Computed properties of La2CoSi (R3m)

The starting structure is a calculated one from the Alexandria database (agm003176250).

How was it computed?
Structure relaxed by r2SCAN in our DFT code. Also run on that structure: the hybrid HSE06 (our DFT code). Relaxed separately: PBEsol (our DFT code) and the machine-learned potential SevenNet-l3i5.

Computing times, on virtual CPUs of a shared AMD EPYC server
Method | k-points | One run
r2SCAN (our DFT code) | 10×10×10 | 2.1 min on 2 CPUs
r2SCAN (VASP) | 10×10×10 | not given
PBEsol (our DFT code) | 10×10×10 | 73 s on 1 CPU
MVS (VASP) | 10×10×10 | not given
r2SCAN (our DFT code, second run) | 10×10×10 | 69 s on 1 CPU
HISS (our DFT code) | 10×10×10 | 4.4 min on 8 CPUs
HSE06 (our DFT code) | 10×10×10 | 3.9 min on 8 CPUs
SevenNet-l3i5 | n/a | under 1 s on 1 CPU
One run is the wall time to compute the 4-atom cell from scratch, at fixed geometry with those k-points, plus any analysis of its bands, orbitals and charges, which differs between methods.

The properties listed below are for a state with no moment on Co. The Fermi velocity is from interpolated bands, which at times puts it 10 to 20% too low. HSE06 tends to make a metal's bands too wide and its moments too large, so a GGA is often nearer to measurement. The density of states is a broadened average over interpolated bands, and can be 20% or more from the value at the Fermi level itself.

Where are the atoms?
The crystal is trigonal (R3m). Its primitive cell in POSCAR format:
La2CoSi
1.0
2.0454 3.5427 0
-2.0454 3.5427 0
0 -2.3618 7.7694
Si Co La
1 1 2
Direct
0.2506 0.2506 0.7518
0.5856 0.5856 0.7567
0.9983 0.9983 0.995
0.8374 0.8374 0.5122

What is known of its stability?
At 0 K, PBEsol finds almost no stiffness against one strain.

What does the calculation predict?
Property | Method and value
Formation energy (eV/atom) | r2SCAN gives −0.436, PBEsol gives −0.479, SevenNet-l3i5 gives −0.518
Volume per atom (Å³) | r2SCAN gives 28.15, PBEsol gives 26.69, SevenNet-l3i5 gives 25.98
Bulk modulus (GPa) | SevenNet-l3i5 gives 44
Density of states at E_F (states/eV per atom) | r2SCAN gives 0.95, HSE06 gives 0.75, PBEsol gives 1.04
Highest phonon at Γ (cm⁻¹) | PBEsol gives 345, SevenNet-l3i5 gives 296
Mean Fermi velocity (10⁵ m/s) | r2SCAN gives 2.4, HSE06 gives 3.1, PBEsol gives 2.2

It has no band gap in r2SCAN, and the states at the Fermi level are mainly La d and Co d. It has none in HISS or HSE06 either.